Crystal record: ReRu2 (P63/mmc)

ReRu2 was built from MoRu2 (P63/mmc; itself made from Ru by substitution) by replacing Mo by Re.

Method
We optimised the atoms and lattice with plane-wave r2SCAN in our DFT code, keeping the symmetry. For comparison we relaxed it with PBEsol (our DFT code).

Computing times, on virtual CPUs of a shared AMD EPYC server
Method | k-points | One run
r2SCAN (our DFT code) | 17×17×3 | 50 s on 1 CPU
PBEsol (our DFT code) | 17×17×3 | 26 s on 1 CPU
r2SCAN-L (VASP) | 17×17×3 | not given
rSCAN (GPAW) | 17×17×3 | not given
HSE06 (our DFT code) | 14×14×3 | 30 s on 6 CPUs
One run is the wall time to compute the 6-atom cell from scratch, at fixed geometry with those k-points, plus any analysis of its bands, orbitals and charges, which differs between methods.

The plasma energy is the unscreened one, from the bands' slopes on the Fermi surface, which was sampled on a fine grid of its own, and not on the k-mesh. It is not the plasmon's energy, which is shifted by transitions between bands. Among metals that have been measured, Drude fits to optical data mostly come within 10% of such values for simple and noble metals. They are up to about 40% lower for transition metals and their compounds, and lower still for strongly correlated ones. The mean over directions is a root mean square. Spin-orbit coupling can matter with Re: in tests on metals with 5d elements, it lowered the plasma energy by 5% typically and 17% at most. The resistivity is only the part that phonons cause in a perfect, ordered crystal, by the Boltzmann equation with harmonic phonons and no thermal expansion. In tests, half of 74 compounds measured 1.1 to 2 times r2SCAN's value, or 1.2 to 2.1 times PBEsol's, in part from their defects. A quarter measured more, carbides often several times as much, and a few about a third less than was computed. Spin-orbit coupling is left out, and can matter with Re: in tests with Ta, W, Re, Ir and Pt, leaving it out put the resistivity 4 to 36% low. The mean over directions is the inverse of the mean conductivity, and is near a polycrystal's value.

Structure
The crystal is hexagonal (P63/mmc). Its primitive cell in JSON:
{"lattice_angstrom": [[2.7288, 0.0, 0.0], [-1.3644, 2.3632, 0.0], [0.0, 0.0, 12.9324]], "species": ["Re", "Re", "Ru", "Ru", "Ru", "Ru"], "fractional": [[0.3333, 0.6667, 0.25], [0.6667, 0.3333, 0.75], [0.3333, 0.6667, 0.9153], [0.6667, 0.3333, 0.0847], [0.6667, 0.3333, 0.4153], [0.3333, 0.6667, 0.5847]]}

Properties
Property | r2SCAN | PBEsol
Formation energy (eV/atom) | −0.068 | −0.063
Volume per atom (Å³) | 13.90 | 13.73
Resistivity from phonons at 300 K (mean over directions), in μΩ cm | 9.1 | 8.7
Drude plasma energy (mean over directions), in eV | 7.20 | 7.19

It has no band gap in r2SCAN, and the states at the Fermi level are mainly Ru d and Re d. It has none in HSE06 either.

Stability
At 0 K, r2SCAN finds no imaginary vibration in a supercell of 300 atoms.